Relaxed structures: CoPd

One point defect at a time was put into CoPd: Co vacancy; Pd-on-Co antisite; N interstitial. The perfect cell has 32 atoms. Its lattice was held, and the atoms relaxed.

A neutral Pd-on-Co antisite in CoPd (R-3m), 32-atom cell, spin-polarized, relaxed in PBEsol (VASP):
{"group": "R-3m", "cell": {"a": 10.55, "c": 12.682}, "sites": [["Co", "9d", 0, 0.5, 0.5], ["Co", "18g", 0, 0.2548, 0.5], ["Co", "18h", 0.0841, 0.1683, 0.166], ["Pd", "3a", 0, 0, 0], ["Pd", "3b", 0, 0, 0.5], ["Pd", "9e", 0, 0.5, 0], ["Pd", "18f", 0, 0.2496, 0], ["Pd", "18h", 0.0842, 0.1684, 0.6704]]}

A neutral N interstitial in CoPd (R-3m), 32-atom cell, spin-polarized, relaxed in PBEsol (VASP):
{"group": "R3m", "cell": {"a": 10.55, "c": 12.682}, "sites": [["Co", "3a", 0, 0, 0.5023], ["Co", "9b", 0.0093, 0.5047, 0.5002], ["Co", "9b", 0.0906, 0.1812, 0.1648], ["Co", "9b", 0.1656, 0.0828, 0.8346], ["Co", "18c", 0.0839, 0.4166, 0.1683], ["N", "3a", 0, 0, 0.2151], ["Pd", "3a", 0, 0, 0.9988], ["Pd", "9b", 0.083, 0.166, 0.6667], ["Pd", "9b", 0.168, 0.3361, 0.3372], ["Pd", "9b", 0.1704, 0.0852, 0.3369], ["Pd", "18c", 0.0838, 0.4156, 0.6672]]}
